Relaxed structures: GaAlAsSb

Shear strain was applied to GaAlAsSb between [1-100] and [0001]. The strain is the decrease of the right angle between them, in hundredths of a radian. Indices refer to the conventional cell of the ordered crystal (P3m1). Only the atoms relaxed in the strained cells.

GaAlAsSb (P3m1), +1.8% shear strain between [1-100] and [0001], relaxed in PBEsol (GPAW):
{"group": "Cm", "cell": {"a": 7.232, "b": 4.175, "c": 6.883, "beta": 91.03}, "sites": [["Al", "2a", 0.3337, 0, 0.5163], ["As", "2a", 0.3331, 0, 0.8756], ["Ga", "2a", 0.1677, 0.5, 0.9879], ["Sb", "2a", 0.1654, 0.5, 0.3723]]}

GaAlAsSb (P3m1), +3.6% shear strain between [1-100] and [0001], relaxed in PBEsol (GPAW):
{"group": "Cm", "cell": {"a": 7.233, "b": 4.175, "c": 6.883, "beta": 92.06}, "sites": [["Al", "2a", 0.3343, 0, 0.5163], ["As", "2a", 0.3327, 0, 0.8756], ["Ga", "2a", 0.1686, 0.5, 0.9879], ["Sb", "2a", 0.1644, 0.5, 0.3722]]}

GaAlAsSb (P3m1), +5.4% shear strain between [1-100] and [0001], relaxed in PBEsol (GPAW):
{"group": "Cm", "cell": {"a": 7.235, "b": 4.175, "c": 6.885, "beta": 93.09}, "sites": [["Al", "2a", 0.3352, 0, 0.5164], ["As", "2a", 0.332, 0, 0.8755], ["Ga", "2a", 0.1693, 0.5, 0.988], ["Sb", "2a", 0.1636, 0.5, 0.3722]]}
